Relaxed structures: MgZn2Te3

The outermost plane of Te on both faces of a (100) film of MgZn2Te3 was replaced by O, S or Se. The film has 30 atoms in its cell. They relaxed, at the in-plane lattice that an earlier step gave it.

A (100) film of MgZn2Te3, about 11 Å thick ({110} on the underlying cubic axes), relaxed in PBEsol:
30
Lattice="6.2162 0 0 0 13.1366 0 0 0 21.7122" pbc="T T F"
Te 4.792 6.568 6.22
Te 4.549 2.323 6.345
Te 4.549 10.814 6.345
Mg 5.832 0 7.005
Zn 5.876 4.4 7.066
Zn 5.876 8.737 7.066
Mg 3.265 6.568 8.536
Te 1.815 0 8.635
Zn 3.258 2.221 8.613
Zn 3.258 10.915 8.613
Te 1.629 4.308 8.722
Te 1.629 8.829 8.722
Mg 0.155 0 10.856
Te 4.7 2.264 10.856
Zn 0.09 4.372 10.856
Te 4.845 6.568 10.856
Zn 0.09 8.765 10.856
Te 4.7 10.873 10.856
Te 1.629 4.308 12.991
Te 1.629 8.829 12.991
Te 1.815 0 13.077
Zn 3.258 2.221 13.099
Zn 3.258 10.915 13.099
Mg 3.265 6.568 13.177
Zn 5.876 4.4 14.646
Zn 5.876 8.737 14.646
Mg 5.832 0 14.707
Te 4.549 2.323 15.367
Te 4.549 10.814 15.367
Te 4.792 6.568 15.492

A (100) film of MgZn2Te3, about 11 Å thick ({110} on the underlying cubic axes), with O for the outermost Te, relaxed in PBEsol:
30
Lattice="6.2162 0 0 0 13.1366 0 0 0 22.2716" pbc="T T F"
O 4.703 1.909 7.695
O 5.252 6.568 7.701
O 4.703 11.227 7.695
Mg 5.161 0 7.808
Zn 5.693 3.467 7.931
Zn 5.693 9.67 7.931
Mg 3.614 6.568 8.521
Te 1.707 0 8.714
Zn 3.185 2.21 8.928
Te 1.638 4.35 8.887
Te 1.638 8.786 8.887
Zn 3.185 10.927 8.928
Mg 0.31 0 11.136
Te 4.758 2.249 11.136
Zn 0.146 4.467 11.136
Te 4.775 6.568 11.136
Zn 0.146 8.669 11.136
Te 4.758 10.888 11.136
Zn 3.185 2.21 13.344
Zn 3.185 10.927 13.344
Te 1.638 4.35 13.385
Te 1.638 8.786 13.385
Te 1.707 0 13.558
Mg 3.614 6.568 13.75
Zn 5.693 3.467 14.34
Zn 5.693 9.67 14.34
Mg 5.161 0 14.464
O 4.703 1.909 14.577
O 5.252 6.568 14.57
O 4.703 11.227 14.577

A (100) film of MgZn2Te3, about 11 Å thick ({110} on the underlying cubic axes), with S for the outermost Te, relaxed in PBEsol:
30
Lattice="6.2162 0 0 0 13.1366 0 0 0 22.2716" pbc="T T F"
S 4.85 6.568 7.003
S 4.742 2.346 7.101
S 4.742 10.791 7.101
Mg 5.57 0 7.49
Zn 5.684 4.439 7.51
Zn 5.684 8.697 7.51
Te 1.83 0 8.79
Mg 3.272 6.568 8.837
Zn 3.28 2.244 8.869
Zn 3.28 10.893 8.869
Te 1.629 4.311 8.963
Te 1.629 8.825 8.963
Mg 0.288 0 11.136
Te 4.719 2.226 11.136
Zn 0.12 4.348 11.136
Te 4.878 6.568 11.136
Zn 0.12 8.789 11.136
Te 4.719 10.91 11.136
Te 1.629 4.311 13.309
Te 1.629 8.825 13.309
Zn 3.28 2.244 13.403
Mg 3.272 6.568 13.435
Zn 3.28 10.893 13.403
Te 1.83 0 13.482
Mg 5.57 0 14.782
Zn 5.684 4.439 14.762
Zn 5.684 8.697 14.762
S 4.742 2.346 15.171
S 4.742 10.791 15.171
S 4.85 6.568 15.268

A (100) film of MgZn2Te3, about 11 Å thick ({110} on the underlying cubic axes), with Se for the outermost Te, relaxed in PBEsol:
30
Lattice="6.2162 0 0 0 13.1366 0 0 0 22.2716" pbc="T T F"
Se 4.814 6.568 6.798
Se 4.657 2.337 6.9
Se 4.657 10.799 6.9
Mg 5.663 0 7.411
Zn 5.759 4.426 7.451
Zn 5.759 8.711 7.451
Te 1.826 0 8.837
Mg 3.274 6.568 8.831
Zn 3.273 2.232 8.884
Zn 3.273 10.904 8.884
Te 1.634 4.31 8.979
Te 1.634 8.827 8.979
Mg 0.242 0 11.136
Te 4.718 2.241 11.136
Zn 0.115 4.358 11.136
Te 4.872 6.568 11.136
Zn 0.115 8.779 11.136
Te 4.718 10.895 11.136
Te 1.634 4.31 13.293
Te 1.634 8.827 13.293
Te 1.826 0 13.435
Zn 3.273 2.232 13.387
Mg 3.274 6.568 13.441
Zn 3.273 10.904 13.387
Zn 5.759 4.426 14.821
Zn 5.759 8.711 14.821
Mg 5.663 0 14.86
Se 4.657 2.337 15.372
Se 4.657 10.799 15.372
Se 4.814 6.568 15.474
